Relaxed structures from a DFT study of N on As's site in BAs (F-43m)

They can include metastable forms and reference structures, such as a clean host or a free molecule. Learned potentials proposed many of the starting structures, and made any amorphous part.

A periodic cell (As26B27N), relaxed in r2SCAN with forces of up to 0.29 eV/Å left:
54
Lattice="-7.1767 0 7.1767 0 7.1767 7.1767 -7.1767 7.1767 0" pbc="T T T"
B -4.783 2.393 2.396
B -7.18 4.787 2.401
B -2.39 4.785 2.402
B -9.568 7.172 2.401
As -5.995 6.03 3.541
As -8.324 8.355 3.54
As -3.586 3.59 3.585
B -7.181 2.401 4.788
B -2.39 2.403 4.785
B -9.566 4.785 4.787
B -4.772 4.783 4.786
B -0.007 4.788 4.787
B -11.952 7.171 4.788
B -7.179 7.174 4.789
B -2.387 7.169 4.787
As -5.99 3.551 6.017
As -8.371 5.981 5.976
As -3.586 5.981 5.976
As -10.801 8.36 6.02
As -5.978 8.373 5.974
As -8.371 10.768 5.977
B -9.569 2.398 7.174
B -11.954 4.784 7.173
B -7.179 4.787 7.172
B -2.389 4.788 7.17
B -9.563 7.173 7.173
B -4.782 7.178 7.181
B -7.173 9.57 7.18
B -14.153 7.378 7.381
B -12.153 9.371 7.378
N -13.152 8.373 8.348
As -8.329 3.549 8.353
As -10.801 6.023 8.352
As -5.979 5.979 8.37
As -8.373 8.374 8.37
As -3.584 8.374 8.37
As -10.806 10.72 8.388
As -5.979 10.769 8.37
As -8.325 13.206 8.389
B -12.155 7.379 9.373
B -14.155 9.373 9.375
B -7.174 7.178 9.572
B -9.565 9.577 9.577
B -11.953 11.962 9.576
As -10.809 8.395 10.716
As -13.137 10.72 10.718
As -8.371 5.981 10.762
As -5.978 8.374 10.766
As -8.37 10.768 10.762
As -10.763 13.157 10.762
B -11.954 9.575 11.965
As -8.331 8.389 13.196
As -10.762 10.767 13.154
As -13.141 13.197 13.194

A periodic cell (As26B27N, charge -2), relaxed in r2SCAN:
54
Lattice="-7.1767 0 7.1767 0 7.1767 7.1767 -7.1767 7.1767 0" pbc="T T T"
B -4.779 2.388 2.393
B -9.541 7.181 2.403
B -0.13 2.518 2.532
As -5.996 6.05 3.498
As -3.585 3.592 3.587
As -8.363 8.422 3.58
B -4.792 4.784 4.777
B -7.185 7.184 4.763
B -9.588 9.561 4.809
As -5.983 3.516 6.032
As -8.344 5.965 5.962
As -3.585 5.976 5.968
As -10.766 8.344 5.984
As -5.979 8.37 5.962
As -8.376 10.768 5.975
B -9.545 2.395 7.185
B -7.18 4.759 7.185
B -9.548 7.15 7.154
B -4.784 7.175 7.173
B -7.174 9.566 7.175
B -9.571 11.959 7.184
B -13.982 7.316 7.334
B -12.102 9.185 7.334
N -12.824 8.032 8.018
As -10.766 5.982 8.342
As -8.368 3.584 8.413
As -5.975 5.965 8.367
As -8.371 8.364 8.362
As -3.575 8.367 8.368
As -10.828 10.68 8.374
As -5.973 10.764 8.361
As -8.293 13.222 8.372
B -12.111 7.323 9.219
B -9.597 4.815 9.554
B -7.172 7.17 9.57
B -9.567 9.572 9.571
B -11.965 11.93 9.58
B -7.182 11.961 9.569
As -10.835 8.388 10.675
As -10.75 13.14 10.73
As -8.377 5.977 10.762
As -5.971 8.364 10.763
As -13.21 10.755 10.758
As -8.366 10.758 10.755
B -11.968 9.577 11.939
B -11.931 14.323 11.949
B -9.57 7.182 11.955
B -7.181 9.572 11.961
B -14.348 11.981 11.984
B -9.56 11.953 11.954
As -10.75 10.736 13.138
As -8.303 8.375 13.212
As -13.13 13.158 13.158
B -11.936 11.942 14.331

A periodic cell (As26B27N, charge -1, net moment 1 μB), relaxed in r2SCAN with forces of up to 0.19 eV/Å left:
54
Lattice="-7.1767 0 7.1767 0 7.1767 7.1767 -7.1767 7.1767 0" pbc="T T T"
B -9.547 7.176 2.394
B -0.134 2.525 2.537
As -5.988 6.043 3.495
As -3.589 3.589 3.582
As -8.383 8.391 3.601
B -2.417 2.395 4.814
B -4.789 4.784 4.775
B -0.004 4.809 4.813
B -7.173 7.175 4.767
As -5.972 3.513 6.024
As -8.344 5.958 5.961
As -3.584 5.975 5.967
As -10.771 8.339 5.986
As -5.975 8.367 5.965
As -8.375 10.767 5.982
B -9.546 2.383 7.177
B -7.168 4.759 7.176
B -9.544 7.148 7.152
B -4.78 7.171 7.174
B -7.171 9.562 7.174
B -9.57 11.961 7.183
B -14.002 7.328 7.337
B -12.11 9.206 7.336
N -12.877 8.087 8.066
As -10.771 5.987 8.336
As -8.378 3.593 8.381
As -5.974 5.966 8.365
As -8.37 8.362 8.36
As -3.576 8.366 8.365
As -10.823 10.681 8.371
As -5.972 10.763 8.36
As -8.293 13.217 8.37
B -12.122 7.337 9.23
B -9.594 4.81 9.563
B -7.17 7.171 9.566
B -9.562 9.57 9.569
B -4.78 9.561 9.566
B -11.961 11.936 9.571
B -7.18 11.955 9.568
As -10.828 8.381 10.672
As -10.746 13.136 10.734
As -8.374 5.981 10.759
As -5.971 8.362 10.762
As -13.178 10.773 10.777
As -8.36 10.752 10.751
B -11.96 9.565 11.944
B -11.932 14.323 11.943
B -9.57 7.179 11.953
B -7.178 9.569 11.959
B -9.554 11.945 11.951
As -10.744 10.737 13.138
As -8.301 8.365 13.204
As -13.127 13.164 13.162
B -11.936 11.938 14.329

A periodic cell (As63B64N), relaxed in r2SCAN:
128
Lattice="-9.5689 0 9.5689 0 9.5689 9.5689 -9.5689 9.5689 0" pbc="T T T"
B -4.782 2.392 2.39
B -7.178 4.788 2.39
B -2.366 4.76 2.392
B -9.573 7.182 2.396
B -4.808 7.202 2.395
B -11.956 9.565 2.396
As -8.388 8.426 3.535
As -10.712 10.75 3.534
As -3.581 3.586 3.584
As -5.982 5.986 3.585
B -7.178 2.392 4.786
B -2.368 2.395 4.759
B -4.783 4.785 4.785
B -0.002 4.759 4.758
B -11.962 7.177 4.785
B -7.173 7.202 4.759
B -2.391 7.177 4.785
B -9.574 9.565 4.779
B -4.81 9.567 4.758
As -5.983 3.586 5.986
As -8.377 5.981 5.98
As -3.587 5.981 5.98
As -10.764 8.373 5.978
As -5.984 8.376 5.976
As -13.157 10.759 5.98
As -8.373 10.765 5.971
As -10.762 13.154 5.975
B -9.573 2.398 7.178
B -4.809 2.395 7.201
B -11.962 4.786 7.175
B -7.175 4.759 7.202
B -2.392 4.785 7.176
B -14.352 7.176 7.175
B -9.572 7.177 7.176
B -4.784 7.176 7.176
B -0.002 7.203 7.202
B -16.74 9.565 7.179
B -11.961 9.566 7.177
B -7.179 9.572 7.173
B -2.365 9.568 7.202
B -9.567 11.96 7.174
As -8.39 3.533 8.426
As -10.764 5.978 8.373
As -5.984 5.975 8.375
As -13.16 8.374 8.373
As -8.373 8.372 8.37
As -3.582 8.377 8.376
As -15.603 10.749 8.425
As -10.765 10.765 8.37
As -5.979 10.765 8.371
As -13.162 13.154 8.376
As -8.372 13.159 8.371
As -10.761 15.554 8.375
B -11.958 2.397 9.563
B -9.572 4.782 9.564
B -4.811 4.758 9.566
B -16.74 7.181 9.563
B -11.961 7.177 9.564
B -7.178 7.176 9.569
B -2.366 7.203 9.566
B -14.358 9.566 9.563
B -9.569 9.57 9.568
B -4.781 9.572 9.57
B -11.962 11.96 9.57
B -7.176 11.962 9.568
B -9.566 14.356 9.57
B -18.936 9.771 9.767
B -16.947 11.759 9.767
As -10.712 3.536 10.746
As -15.601 8.425 10.748
As -13.157 5.982 10.759
As -8.373 5.975 10.764
As -10.767 8.372 10.764
As -5.979 8.373 10.764
N -17.941 10.765 10.757
As -13.164 10.765 10.763
As -8.372 10.767 10.765
As -3.581 10.766 10.764
As -15.606 13.101 10.78
As -10.765 13.159 10.765
As -5.979 13.159 10.764
As -13.157 15.55 10.769
As -8.372 15.558 10.764
As -10.709 17.997 10.78
B -16.939 9.762 11.764
B -18.944 11.767 11.764
B -9.567 7.176 11.959
B -4.785 7.177 11.963
B -11.963 9.572 11.958
B -7.176 9.57 11.961
B -14.357 11.966 11.964
B -9.569 11.963 11.961
B -16.742 14.35 11.963
B -11.961 14.354 11.963
As -15.603 10.782 13.102
As -17.926 13.104 13.101
As -10.761 5.976 13.153
As -13.161 8.376 13.154
As -8.372 8.372 13.157
As -10.766 10.766 13.158
As -5.978 10.765 13.158
As -13.16 13.157 13.155
As -8.372 13.159 13.158
As -15.55 15.546 13.155
As -10.765 15.553 13.156
As -13.153 17.941 13.155
B -16.742 11.966 14.348
B -7.173 7.177 14.352
B -9.567 9.571 14.355
B -11.962 11.965 14.352
B -14.353 14.355 14.353
B -9.572 14.355 14.353
B -14.353 19.134 14.352
As -13.157 10.769 15.549
As -15.55 13.157 15.545
As -13.157 15.549 15.548
As -17.936 15.551 15.548
As -10.76 8.377 15.555
As -8.372 10.765 15.555
As -10.766 13.157 15.551
As -15.55 17.941 15.551
B -14.353 11.964 16.744
B -16.743 14.354 16.744
As -13.155 13.157 17.94
As -15.55 15.552 17.94
As -10.71 10.783 17.995
As -17.924 17.997 17.994
B -14.353 14.354 19.133

A periodic cell (As63B64N, charge -1, net moment 1 μB), relaxed in r2SCAN with forces of up to 0.27 eV/Å left:
128
Lattice="-9.5689 0 9.5689 0 9.5689 9.5689 -9.5689 9.5689 0" pbc="T T T"
B -4.782 2.396 2.392
B -2.42 4.812 2.4
B -9.571 7.184 2.393
B -11.94 9.583 2.396
B -0.151 2.543 2.542
As -8.383 8.453 3.497
As -3.602 3.6 3.6
As -5.989 5.995 3.583
As -10.788 10.797 3.608
B -7.186 7.218 4.747
B -2.42 2.401 4.811
B -4.803 4.795 4.794
B -0.008 4.813 4.811
B -2.402 7.196 4.794
B -9.576 9.585 4.762
As -5.989 3.584 5.994
As -8.375 5.98 5.98
As -3.596 5.989 5.986
As -10.755 8.377 5.964
As -5.989 8.381 5.97
As -13.173 10.765 5.994
As -8.377 10.77 5.967
As -10.777 13.169 5.992
B -9.573 2.396 7.177
B -7.188 4.746 7.218
B -2.403 4.795 7.193
B -9.571 7.176 7.174
B -4.791 7.183 7.183
B -11.955 9.564 7.167
B -7.183 9.575 7.171
B -14.371 11.953 7.193
B -9.572 11.964 7.173
As -8.386 3.495 8.45
As -10.754 5.966 8.374
As -5.989 5.97 8.38
As -13.139 8.36 8.359
As -8.373 8.373 8.371
As -3.577 8.382 8.38
As -15.555 10.731 8.377
As -10.766 10.765 8.367
As -5.98 10.766 8.37
As -13.172 13.152 8.379
As -8.373 13.159 8.367
As -10.76 15.563 8.379
B -14.335 9.545 9.543
B -11.94 2.4 9.58
B -9.575 4.764 9.581
B -11.955 7.168 9.562
B -7.183 7.172 9.573
B -9.571 9.569 9.568
B -4.78 9.575 9.572
B -11.965 11.958 9.569
B -7.177 11.964 9.567
B -14.395 14.315 9.578
B -9.566 14.357 9.569
B -11.923 16.787 9.577
B -18.789 9.73 9.726
B -16.905 11.61 9.726
N -17.663 10.489 10.479
As -15.555 8.379 10.73
As -10.786 3.609 10.795
As -13.172 5.996 10.764
As -8.378 5.968 10.768
As -10.767 8.369 10.764
As -5.981 8.373 10.764
As -13.166 10.76 10.758
As -8.373 10.766 10.764
As -3.576 10.77 10.766
As -15.628 13.065 10.776
As -10.766 13.158 10.761
As -5.978 13.158 10.764
As -13.157 15.55 10.766
As -8.368 15.559 10.758
As -10.672 18.022 10.773
B -16.9 9.725 11.622
B -14.371 7.195 11.952
B -9.572 7.175 11.962
B -4.784 7.176 11.962
B -11.965 9.571 11.956
B -7.177 9.57 11.962
B -14.357 11.964 11.963
B -9.57 11.962 11.961
B -16.759 14.333 11.966
B -11.961 14.355 11.962
B -7.178 14.358 11.956
As -15.628 10.777 13.067
As -15.552 15.535 13.146
As -10.759 15.553 13.149
As -13.142 17.946 13.145
As -10.777 5.994 13.168
As -13.171 8.382 13.151
As -8.373 8.369 13.157
As -10.766 10.762 13.157
As -5.976 10.767 13.156
As -17.972 13.179 13.176
As -13.159 13.153 13.15
As -8.369 13.158 13.156
B -14.394 9.579 14.316
B -16.76 11.969 14.332
B -14.351 14.349 14.347
B -16.74 16.738 14.346
B -11.956 16.745 14.346
B -14.345 19.133 14.345
B -9.564 9.571 14.355
B -11.961 11.965 14.351
B -7.178 11.958 14.355
B -9.571 14.354 14.35
As -13.155 10.768 15.548
As -15.551 13.148 15.533
As -10.76 13.153 15.548
As -13.149 15.542 15.54
As -15.537 17.93 15.531
As -10.76 8.383 15.562
As -8.367 10.76 15.556
As -17.941 15.565 15.563
B -14.351 11.964 16.742
B -16.74 14.348 16.736
B -11.956 14.349 16.742
B -14.343 16.735 16.733
B -16.721 19.114 16.725
B -11.923 9.58 16.785
B -19.13 16.763 16.761
As -13.143 13.148 17.943
As -15.537 15.533 17.928
As -17.91 17.947 17.945
As -10.673 10.777 18.018
B -14.345 14.348 19.131
B -16.722 16.728 19.111

A periodic cell (As26B27N), relaxed in HSE06:
54
Lattice="-7.1767 0 7.1767 0 7.1767 7.1767 -7.1767 7.1767 0" pbc="T T T"
B -4.783 2.393 2.394
B -7.18 4.784 2.4
B -2.389 4.787 2.405
B -9.569 7.172 2.4
As -6.001 6.026 3.542
As -8.327 8.349 3.542
As -3.587 3.59 3.583
B -7.181 2.401 4.786
B -2.392 2.405 4.787
B -9.566 4.786 4.787
B -4.771 4.784 4.788
B -0.007 4.789 4.787
B -11.952 7.17 4.786
B -7.178 7.173 4.791
B -2.387 7.167 4.786
As -5.996 3.552 6.016
As -8.372 5.98 5.974
As -3.585 5.982 5.977
As -10.8 8.353 6.017
As -5.978 8.375 5.974
As -8.369 10.767 5.976
B -9.57 2.4 7.172
B -11.952 4.784 7.172
B -7.179 4.789 7.173
B -2.389 4.785 7.169
B -9.563 7.171 7.173
B -4.783 7.179 7.181
B -7.173 9.57 7.182
B -14.155 7.377 7.378
B -12.153 9.371 7.377
As -8.333 3.551 8.348
As -10.801 6.021 8.348
As -5.978 5.978 8.369
N -13.154 8.373 8.353
As -8.373 8.373 8.369
As -3.582 8.375 8.368
As -10.806 10.721 8.394
As -5.976 10.771 8.368
As -8.327 13.204 8.393
B -12.153 7.374 9.377
B -14.16 9.377 9.379
B -7.172 7.18 9.571
B -9.563 9.577 9.577
B -11.953 11.964 9.578
As -10.807 8.4 10.717
As -13.131 10.722 10.72
As -8.369 5.983 10.76
As -5.977 8.374 10.766
As -8.372 10.769 10.764
As -10.76 13.156 10.763
B -11.954 9.575 11.967
As -8.333 8.394 13.194
As -10.76 10.768 13.15
As -13.137 13.196 13.193

A periodic cell (As26B27N, charge -1, net moment 1 μB), relaxed in HSE06:
54
Lattice="-7.1767 0 7.1767 0 7.1767 7.1767 -7.1767 7.1767 0" pbc="T T T"
B -9.547 7.179 2.396
B -0.147 2.536 2.553
As -5.992 6.041 3.496
As -3.593 3.593 3.584
As -8.394 8.397 3.611
B -2.425 2.399 4.82
B -4.792 4.784 4.78
B -0.008 4.816 4.819
B -7.175 7.178 4.766
As -5.982 3.513 6.024
As -8.342 5.954 5.955
As -3.586 5.976 5.966
As -10.768 8.329 5.983
As -5.975 8.367 5.962
As -8.379 10.771 5.984
B -9.54 7.143 7.149
B -9.546 2.387 7.181
B -7.172 4.759 7.18
B -2.396 4.788 7.184
B -4.781 7.172 7.175
B -7.171 9.563 7.171
B -13.998 7.323 7.331
B -12.106 9.204 7.33
N -12.871 8.082 8.062
As -10.768 5.984 8.33
As -8.385 3.6 8.387
As -5.974 5.963 8.363
As -8.368 8.359 8.355
As -3.574 8.366 8.363
As -10.822 10.681 8.379
As -5.968 10.761 8.355
As -8.292 13.215 8.378
B -12.117 7.332 9.227
B -9.598 4.814 9.566
B -7.17 7.168 9.565
B -9.559 9.566 9.566
B -4.778 9.562 9.565
B -11.965 11.936 9.573
B -7.175 11.952 9.566
As -10.826 8.385 10.674
As -8.357 10.748 10.746
As -10.741 13.131 10.733
As -8.378 5.985 10.761
As -5.967 8.358 10.757
As -13.183 10.784 10.786
B -11.963 9.567 11.943
B -9.549 11.94 11.947
B -11.928 14.319 11.938
B -9.57 7.182 11.957
B -7.175 9.566 11.953
As -10.74 10.734 13.132
As -8.299 8.375 13.203
As -13.118 13.16 13.159
B -11.93 11.934 14.326

A periodic cell (As26B27N, charge -2), relaxed in HSE06:
54
Lattice="-7.1767 0 7.1767 0 7.1767 7.1767 -7.1767 7.1767 0" pbc="T T T"
B -9.54 7.181 2.407
B -0.135 2.524 2.542
As -5.994 6.055 3.495
As -3.587 3.59 3.582
As -8.368 8.426 3.586
B -7.18 2.395 4.787
B -4.795 4.785 4.773
B -7.188 7.183 4.764
B -9.593 9.562 4.814
As -5.977 3.516 6.031
As -8.345 5.962 5.963
As -3.586 5.975 5.965
As -10.768 8.34 5.983
As -5.977 8.369 5.957
As -8.377 10.768 5.976
B -9.54 2.396 7.186
B -7.182 4.754 7.185
B -9.55 7.148 7.153
B -4.783 7.174 7.174
B -7.172 9.564 7.173
B -9.57 11.962 7.187
B -13.98 7.317 7.33
B -12.101 9.184 7.329
N -12.822 8.032 8.014
As -10.77 5.985 8.341
As -8.372 3.586 8.42
As -5.974 5.958 8.365
As -8.373 8.363 8.358
As -3.569 8.365 8.366
As -10.831 10.68 8.373
As -5.972 10.765 8.359
As -8.29 13.226 8.374
B -12.113 7.326 9.217
B -9.601 4.819 9.554
B -7.169 7.172 9.566
B -9.567 9.572 9.57
B -4.781 9.56 9.567
B -11.966 11.929 9.584
B -7.18 11.961 9.57
As -10.839 8.388 10.672
As -10.746 13.136 10.733
As -8.376 5.98 10.759
As -5.97 8.361 10.767
As -13.214 10.76 10.765
As -8.361 10.753 10.75
B -11.967 9.58 11.941
B -11.93 14.32 11.949
B -9.572 7.185 11.952
B -9.555 11.947 11.953
B -14.348 11.987 11.99
As -10.747 10.737 13.14
As -8.302 8.37 13.21
As -13.127 13.161 13.159
B -11.935 11.943 14.33

A periodic cell (As26B27N), relaxed in DD-RSH-CAM:
54
Lattice="-7.1767 0 7.1767 0 7.1767 7.1767 -7.1767 7.1767 0" pbc="T T T"
B -4.783 2.393 2.396
B -7.18 4.787 2.401
B -2.39 4.785 2.402
B -9.568 7.172 2.401
As -5.995 6.03 3.541
As -8.324 8.355 3.54
As -3.586 3.59 3.585
B -7.181 2.401 4.788
B -2.39 2.403 4.785
B -9.566 4.785 4.787
B -4.772 4.783 4.786
B -0.007 4.788 4.787
B -11.952 7.171 4.788
B -7.179 7.174 4.789
B -2.387 7.169 4.787
As -5.99 3.551 6.017
As -8.371 5.981 5.976
As -3.586 5.981 5.976
As -10.801 8.36 6.02
As -5.978 8.373 5.974
As -8.371 10.768 5.977
B -9.569 2.398 7.174
B -11.954 4.784 7.173
B -7.179 4.787 7.172
B -2.389 4.788 7.17
B -9.563 7.173 7.173
B -4.782 7.178 7.181
B -7.173 9.57 7.18
B -14.153 7.378 7.381
B -12.153 9.371 7.378
N -13.152 8.373 8.348
As -8.329 3.549 8.353
As -10.801 6.023 8.352
As -5.979 5.979 8.37
As -8.373 8.374 8.37
As -3.584 8.374 8.37
As -10.806 10.72 8.388
As -5.979 10.769 8.37
As -8.325 13.206 8.389
B -12.155 7.379 9.373
B -14.155 9.373 9.375
B -7.174 7.178 9.572
B -9.565 9.577 9.577
B -11.953 11.962 9.576
As -10.809 8.395 10.716
As -13.137 10.72 10.718
As -8.371 5.981 10.762
As -5.978 8.374 10.766
As -8.37 10.768 10.762
As -10.763 13.157 10.762
B -11.954 9.575 11.965
As -8.331 8.389 13.196
As -10.762 10.767 13.154
As -13.141 13.197 13.194

A periodic cell (As26B27N, charge -1, net moment 1 μB), relaxed in DD-RSH-CAM:
54
Lattice="-7.1767 0 7.1767 0 7.1767 7.1767 -7.1767 7.1767 0" pbc="T T T"
B -9.547 7.179 2.396
B -0.143 2.532 2.548
As -5.991 6.042 3.495
As -3.593 3.593 3.583
As -8.392 8.396 3.609
B -2.424 2.399 4.82
B -4.791 4.784 4.779
B -0.008 4.816 4.819
B -7.174 7.178 4.766
As -5.98 3.513 6.024
As -8.342 5.955 5.955
As -3.586 5.976 5.965
As -10.77 8.331 5.984
As -5.975 8.367 5.962
As -8.379 10.771 5.983
B -9.541 7.144 7.149
B -9.546 2.386 7.18
B -7.171 4.759 7.18
B -2.396 4.788 7.183
B -4.78 7.171 7.175
B -7.171 9.563 7.172
B -13.997 7.325 7.334
B -12.108 9.203 7.333
N -12.873 8.084 8.064
As -10.769 5.985 8.331
As -8.384 3.599 8.386
As -5.974 5.964 8.363
As -8.369 8.359 8.355
As -3.574 8.366 8.363
As -10.822 10.68 8.377
As -5.968 10.761 8.355
As -8.291 13.216 8.377
B -12.119 7.334 9.226
B -9.598 4.814 9.566
B -7.17 7.168 9.565
B -9.559 9.567 9.567
B -4.778 9.562 9.566
B -11.964 11.936 9.573
B -7.176 11.952 9.567
As -10.827 8.384 10.672
As -8.356 10.748 10.746
As -10.741 13.131 10.732
As -8.378 5.984 10.76
As -5.967 8.358 10.758
As -13.182 10.782 10.785
B -11.963 9.567 11.943
B -9.549 11.941 11.947
B -11.928 14.319 11.939
B -9.57 7.181 11.957
B -7.175 9.566 11.955
As -10.741 10.735 13.132
As -8.299 8.373 13.204
As -13.119 13.162 13.16
B -11.93 11.935 14.326

A periodic cell (As26B27N, charge -2), relaxed in DD-RSH-CAM:
54
Lattice="-7.1767 0 7.1767 0 7.1767 7.1767 -7.1767 7.1767 0" pbc="T T T"
B -9.54 7.179 2.405
B -0.132 2.522 2.538
As -5.993 6.056 3.493
As -3.587 3.59 3.582
As -8.366 8.422 3.584
B -7.181 2.395 4.789
B -4.795 4.786 4.773
B -7.186 7.182 4.765
B -9.591 9.562 4.812
As -5.973 3.515 6.032
As -8.346 5.963 5.963
As -3.585 5.974 5.964
As -10.769 8.344 5.985
As -5.977 8.369 5.957
As -8.377 10.769 5.976
B -9.541 2.393 7.185
B -7.179 4.755 7.184
B -9.551 7.149 7.153
B -4.783 7.173 7.173
B -7.173 9.564 7.174
B -9.571 11.962 7.188
B -13.98 7.32 7.336
B -12.105 9.183 7.335
N -12.825 8.034 8.019
As -10.771 5.987 8.342
As -8.373 3.588 8.415
As -5.973 5.959 8.365
As -8.374 8.364 8.358
As -3.569 8.365 8.365
As -10.831 10.678 8.369
As -5.972 10.766 8.359
As -8.289 13.226 8.37
B -12.115 7.328 9.218
B -9.602 4.819 9.554
B -7.168 7.173 9.566
B -9.568 9.573 9.571
B -4.781 9.56 9.568
B -11.963 11.929 9.582
B -7.181 11.961 9.57
As -10.839 8.387 10.67
As -10.747 13.137 10.733
As -8.375 5.981 10.759
As -5.97 8.361 10.768
As -13.21 10.759 10.763
As -8.361 10.753 10.751
B -11.965 9.578 11.942
B -9.573 7.184 11.952
B -9.556 11.948 11.954
B -14.348 11.985 11.988
B -11.929 14.32 11.952
As -10.747 10.737 13.14
As -8.302 8.366 13.211
As -13.131 13.162 13.161
B -11.935 11.943 14.331
